Tetragonal CaPtCuGe2 from first principles

CaPtCuGe2 was derived from CaPdCuGe2 (I-4m2) by replacing Pd by Pt.

Method
r2SCAN: meta-GGA DFT (our DFT code), gave the structure
PBEsol: plane-wave DFT (our DFT code), relaxed for itself

Computing times, on virtual CPUs of a shared AMD EPYC server
Method | k-points | One run
r2SCAN (our DFT code) | 9×9×9 | 67 s on 1 CPU
PBEsol (our DFT code) | 9×9×9 | 30 s on 1 CPU
MS-PBEl (VASP) | 9×9×9 | not given
LAK (VASP) | 9×9×9 | not given
HSE06 (our DFT code) | 7×7×7 | 64 s on 4 CPUs
One run is the wall time to compute the 5-atom cell from scratch, at fixed geometry with those k-points, plus any analysis of its bands, orbitals and charges, which differs between methods.

The plasma energy is the unscreened one, from the bands' slopes on the Fermi surface, which was sampled on a fine grid of its own, and not on the k-mesh. It is not the plasmon's energy, which is shifted by transitions between bands. Among metals that have been measured, Drude fits to optical data mostly come within 10% of such values for simple and noble metals. They are up to about 40% lower for transition metals and their compounds, and lower still for strongly correlated ones. The mean over directions is a root mean square. Spin-orbit coupling can matter with Pt: in tests on metals with 5d elements, it lowered the plasma energy by 5% typically and 17% at most. The product ρλ of resistivity and mean free path follows from the Fermi surface alone, which was sampled on a fine grid of its own, and not on the k-mesh. It assumes one mean free path λ for all electrons, and gives neither ρ nor λ by itself. The smaller it is, the less resistivity a thin film's or wire's surfaces add. As a guide to real films it is rough: among metals that have been measured, fits to resistivity against thickness match it for some, and are larger for most, at times tenfold. The mean over directions is a harmonic one. Spin-orbit coupling can matter with Pt: in tests on W and Pt, it raised ρλ by 10 to 25%.

Structure
The crystal is tetragonal (I-4m2). Its primitive cell in fractional coordinates:
a, b, c = 4.215, 4.215, 5.911 Å; α, β, γ = 110.89°, 69.11°, 90°
Ca 0 0 0
Cu 0.75 0.75 0.5
Ge 0.3769 0.6231 0.2462
Ge 0.6231 0.3769 0.7538
Pt 0.25 0.25 0.5

Properties
Property | Method and value
Formation energy (eV/atom) | r2SCAN gives −0.602, PBEsol gives −0.586
Volume per atom (Å³) | r2SCAN gives 18.14, PBEsol gives 17.85
Drude plasma energy (mean over directions), in eV | r2SCAN gives 5.58, PBEsol gives 5.53
Resistivity times mean free path, ρλ (mean over directions), in 10⁻¹⁶ Ω m² | r2SCAN gives 12.0, PBEsol gives 11.6

It has no band gap in r2SCAN. It has none in HSE06 either.

Stability
At 0 K, PBEsol finds no imaginary vibration at the zone centre, though the machine-learned potential SevenNet-0 finds it unstable, with imaginary vibration at the zone centre (down to 56i cm⁻¹).